Relaxed structures: PdTe2

Films of PdTe2 with (10-10) faces were cut to different thicknesses. Each has the bulk's composition, and bare surfaces. The in-plane lattice was held at the bulk's, and all atoms relaxed.

The (10-10) surface of PdTe2 (P-3m1), 7.0 Å film, relaxed in PBEsol (VASP):
6
Lattice="4.0351 0 0 0 5.088 0 0 0 18.8227" pbc="T T F"
Te 0 3.723 6.698
Pd 2.018 5.071 7.732
Te 0 1.447 8.55
Te 2.018 3.641 10.272
Pd 0 0.017 11.091
Te 2.018 1.365 12.125

The (10-10) surface of PdTe2 (P-3m1), 10.5 Å film, relaxed in PBEsol (VASP):
9
Lattice="4.0351 0 0 0 5.088 0 0 0 22.3163" pbc="T T F"
Te 0 3.659 6.621
Pd 2.018 5.012 7.674
Te 0 1.409 8.484
Te 2.018 3.702 10.176
Pd 0 0 11.158
Te 2.018 1.386 12.141
Te 0 3.679 13.832
Pd 2.018 0.076 14.643
Te 0 1.429 15.695

The (10-10) surface of PdTe2 (P-3m1), 14.0 Å film, relaxed in PBEsol (VASP):
12
Lattice="4.0351 0 0 0 5.088 0 0 0 25.8099" pbc="T T F"
Te 0 3.585 6.606
Pd 2.018 4.948 7.64
Te 0 1.318 8.511
Te 2.018 3.636 10.112
Pd 0 5.034 11.124
Te 2.018 1.364 12.132
Te 0 3.724 13.678
Pd 2.018 0.054 14.686
Te 0 1.452 15.698
Te 2.018 3.77 17.299
Pd 0 0.14 18.169
Te 2.018 1.503 19.204

The (10-10) surface of PdTe2 (P-3m1), 17.5 Å film, relaxed in PBEsol (VASP):
15
Lattice="4.0351 0 0 0 5.088 0 0 0 29.3034" pbc="T T F"
Te 0 3.487 6.613
Pd 2.018 4.856 7.633
Te 0 1.227 8.518
Te 2.018 3.576 10.097
Pd 0 4.963 11.119
Te 2.018 1.284 12.156
Te 0 3.665 13.609
Pd 2.018 0 14.652
Te 0 1.423 15.694
Te 2.018 3.804 17.148
Pd 0 0.125 18.184
Te 2.018 1.512 19.206
Te 0 3.861 20.785
Pd 2.018 0.232 21.671
Te 0 1.601 22.691
